Relaxed structures: LiNbO3

The crystal structure of LiNbO3 was changed from R3c to Cmcm, P4/mbm or Pnma. The composition was held, and the atoms and the lattice relaxed within each structure's symmetry.

LiNbO3 (Pnma), relaxed in PBE (VASP):
{"group": "Pnma", "cell": {"a": 5.13, "b": 8.83, "c": 4.734}, "sites": [["Li", "4b", 0, 0, 0.5], ["Nb", "4c", 0.0385, 0.25, 0.9406], ["O", "4c", 0.1167, 0.75, 0.7004], ["O", "8d", 0.2116, 0.6061, 0.2145]]}
